Relaxed structures: Ag2CuAl2

Films of Ag2CuAl2 with (10-11) faces were cut to different thicknesses. Each has the bulk's composition, and bare surfaces. Indices refer to the conventional cell of the ordered crystal (R-3m). The in-plane lattice was held at the bulk's, and all atoms relaxed.

The (10-11) surface of Ag2CuAl2 (R-3m), 4.9 Å film, relaxed in r2SCAN:
10
Lattice="2.863 0 0 -1.4315 10.8762 0 0 0 17.4135" pbc="T T F"
Ag 1.432 6.389 6.758
Al 0 1.926 7.382
Al 1.432 8.826 7.598
Cu 0 10.828 7.69
Ag 0 4.383 8.151
Ag 0 7.07 9.263
Cu 0 0.625 9.724
Al 1.432 2.627 9.816
Al 0 9.526 10.031
Ag 1.432 5.063 10.656

The (10-11) surface of Ag2CuAl2 (R-3m), 4.9 Å film, relaxed in PBEsol:
10
Lattice="2.8575 0 0 -1.4288 10.7512 0 0 0 17.4135" pbc="T T F"
Ag 1.429 6.27 6.773
Al 0 1.906 7.36
Al 1.429 8.704 7.554
Cu 0 10.693 7.701
Ag 0 4.318 8.192
Ag 0 7.003 9.222
Cu 0 0.628 9.713
Al 1.429 2.616 9.859
Al 0 9.415 10.054
Ag 1.429 5.051 10.64

The (10-11) surface of Ag2CuAl2 (R-3m), 7.4 Å film, relaxed in r2SCAN:
15
Lattice="2.863 0 0 -1.4315 10.8762 0 0 0 19.8809" pbc="T T F"
Ag 1.432 6.128 6.728
Al 0 1.607 7.423
Al 1.432 8.6 7.577
Cu 0 10.564 7.927
Ag 0 4.109 8.134
Ag 0 6.785 9.151
Al 1.432 2.435 9.75
Cu 0 0.384 9.94
Al 0 9.21 10.131
Ag 1.432 4.859 10.73
Ag 1.432 7.535 11.747
Cu 1.432 1.08 11.954
Al 0 3.045 12.304
Al 1.432 10.038 12.458
Ag 0 5.516 13.153

The (10-11) surface of Ag2CuAl2 (R-3m), 7.4 Å film, relaxed in PBEsol:
15
Lattice="2.8575 0 0 -1.4288 10.7512 0 0 0 19.8809" pbc="T T F"
Ag 1.429 6.018 6.752
Al 0 1.577 7.393
Al 1.429 8.468 7.534
Cu 0 10.422 7.939
Ag 0 4.049 8.161
Ag 0 6.706 9.149
Al 1.429 2.413 9.747
Cu 0 0.38 9.94
Al 0 9.097 10.134
Ag 1.429 4.805 10.731
Ag 1.429 7.461 11.72
Cu 1.429 1.089 11.942
Al 0 3.043 12.347
Al 1.429 9.933 12.488
Ag 0 5.493 13.129

The (10-11) surface of Ag2CuAl2 (R-3m), 9.9 Å film, relaxed in r2SCAN:
20
Lattice="2.863 0 0 -1.4315 10.8762 0 0 0 22.3483" pbc="T T F"
Ag 1.432 5.841 6.719
Al 0 1.314 7.515
Al 1.432 8.348 7.544
Cu 0 10.295 8.042
Ag 0 3.813 8.155
Ag 0 6.514 9.102
Al 1.432 2.133 9.834
Cu 0 0.107 10.136
Al 0 8.917 10.126
Ag 1.432 4.61 10.698
Ag 1.432 7.227 11.651
Cu 1.432 0.853 12.212
Al 0 2.92 12.223
Al 1.432 9.704 12.514
Ag 0 5.323 13.246
Ag 0 8.024 14.194
Cu 0 1.542 14.306
Al 1.432 3.489 14.805
Al 0 10.523 14.834
Ag 1.432 5.996 15.63

The (10-11) surface of Ag2CuAl2 (R-3m), 9.9 Å film, relaxed in PBEsol:
20
Lattice="2.8575 0 0 -1.4288 10.7512 0 0 0 22.3483" pbc="T T F"
Ag 1.429 5.747 6.75
Al 0 1.289 7.459
Al 1.429 8.229 7.519
Cu 0 10.168 8.07
Ag 0 3.756 8.174
Ag 0 6.436 9.11
Al 1.429 2.102 9.803
Al 0 8.797 10.141
Cu 0 0.096 10.151
Ag 1.429 4.556 10.692
Ag 1.429 7.144 11.656
Cu 1.429 0.853 12.197
Al 0 2.903 12.208
Al 1.429 9.599 12.545
Ag 0 5.265 13.238
Ag 0 7.944 14.174
Cu 0 1.532 14.279
Al 1.429 3.471 14.829
Al 0 10.411 14.89
Ag 1.429 5.954 15.598
